Relaxed structures: Ba2PdAu3Zn4

In Ba2PdAu3Zn4, one Au atom in 12 (4-fold site) was replaced by Ga or Hg. All runs used one cell of 40 atoms, in which the atoms and the lattice relaxed.

Ba2PdAu3Zn4 (P-4m2), relaxed in r2SCAN:
{"group": "P-4m2", "cell": {"a": 4.659, "c": 10.233}, "sites": [["Au", "1b", 0.5, 0.5, 0], ["Au", "2g", 0, 0.5, 0.6242], ["Ba", "2g", 0, 0.5, 0.2428], ["Pd", "1a", 0, 0, 0], ["Zn", "1c", 0.5, 0.5, 0.5], ["Zn", "1d", 0, 0, 0.5], ["Zn", "2g", 0, 0.5, 0.8854]]}

Ba2PdAu3Zn4 (P-4m2), relaxed in PBEsol:
{"group": "P-4m2", "cell": {"a": 4.593, "c": 10.194}, "sites": [["Au", "1b", 0.5, 0.5, 0], ["Au", "2g", 0, 0.5, 0.6257], ["Ba", "2g", 0, 0.5, 0.2426], ["Pd", "1a", 0, 0, 0], ["Zn", "1c", 0.5, 0.5, 0.5], ["Zn", "1d", 0, 0, 0.5], ["Zn", "2g", 0, 0.5, 0.8834]]}

Ga substituting for Au (4-fold site) in Ba2PdAu3Zn4 (P-4m2), 1 in 12, relaxed in r2SCAN:
{"group": "I-4m2", "cell": {"a": 9.238, "c": 20.766}, "sites": [["Au", "2b", 0, 0, 0.5], ["Au", "4f", 0, 0.5, 0.0022], ["Au", "8i", 0, 0.2501, 0.1873], ["Au", "8i", 0, 0.2503, 0.6867], ["Ba", "8i", 0, 0.2496, 0.8783], ["Ba", "8i", 0, 0.2509, 0.3791], ["Ga", "2a", 0, 0, 0], ["Pd", "8g", 0.2487, 0.2487, 0.5], ["Zn", "2c", 0, 0.5, 0.25], ["Zn", "2d", 0, 0.5, 0.75], ["Zn", "4e", 0, 0, 0.2507], ["Zn", "8h", 0.2498, 0.2502, 0.75], ["Zn", "8i", 0, 0.2434, 0.0576], ["Zn", "8i", 0, 0.2508, 0.5576]]}

Ga substituting for Au (4-fold site) in Ba2PdAu3Zn4 (P-4m2), 1 in 12, relaxed in PBEsol:
{"group": "I-4m2", "cell": {"a": 9.113, "c": 20.651}, "sites": [["Au", "2b", 0, 0, 0.5], ["Au", "4f", 0, 0.5, 0.0017], ["Au", "8i", 0, 0.2501, 0.6864], ["Au", "8i", 0, 0.2502, 0.1862], ["Ba", "8i", 0, 0.2496, 0.8782], ["Ba", "8i", 0, 0.2508, 0.379], ["Ga", "2a", 0, 0, 0], ["Pd", "8g", 0.2482, 0.2482, 0.5], ["Zn", "2c", 0, 0.5, 0.25], ["Zn", "2d", 0, 0.5, 0.75], ["Zn", "4e", 0, 0, 0.2502], ["Zn", "8h", 0.2496, 0.2504, 0.25], ["Zn", "8i", 0, 0.2442, 0.0583], ["Zn", "8i", 0, 0.2508, 0.5589]]}

Hg substituting for Au (4-fold site) in Ba2PdAu3Zn4 (P-4m2), 1 in 12, relaxed in r2SCAN:
{"group": "I-4m2", "cell": {"a": 9.323, "c": 20.555}, "sites": [["Au", "2b", 0, 0, 0.5], ["Au", "4f", 0, 0.5, 0.0004], ["Au", "8i", 0, 0.2498, 0.1884], ["Au", "8i", 0, 0.25, 0.6877], ["Ba", "8i", 0, 0.2487, 0.3785], ["Ba", "8i", 0, 0.2528, 0.8774], ["Hg", "2a", 0, 0, 0], ["Pd", "8g", 0.2498, 0.2498, 0], ["Zn", "2c", 0, 0.5, 0.25], ["Zn", "2d", 0, 0.5, 0.75], ["Zn", "4e", 0, 0, 0.2502], ["Zn", "8h", 0.2499, 0.2501, 0.25], ["Zn", "8i", 0, 0.2504, 0.5569], ["Zn", "8i", 0, 0.2549, 0.0595]]}

Hg substituting for Au (4-fold site) in Ba2PdAu3Zn4 (P-4m2), 1 in 12, relaxed in PBEsol:
{"group": "I-4m2", "cell": {"a": 9.194, "c": 20.464}, "sites": [["Au", "2b", 0, 0, 0.5], ["Au", "4f", 0, 0.5, 0], ["Au", "8i", 0, 0.2498, 0.1877], ["Au", "8i", 0, 0.25, 0.6869], ["Ba", "8i", 0, 0.2489, 0.3787], ["Ba", "8i", 0, 0.2527, 0.8775], ["Hg", "2a", 0, 0, 0], ["Pd", "8g", 0.2498, 0.2498, 0.5], ["Zn", "2c", 0, 0.5, 0.25], ["Zn", "2d", 0, 0.5, 0.75], ["Zn", "4e", 0, 0, 0.2502], ["Zn", "8h", 0.25, 0.25, 0.25], ["Zn", "8i", 0, 0.2503, 0.5581], ["Zn", "8i", 0, 0.2548, 0.0601]]}
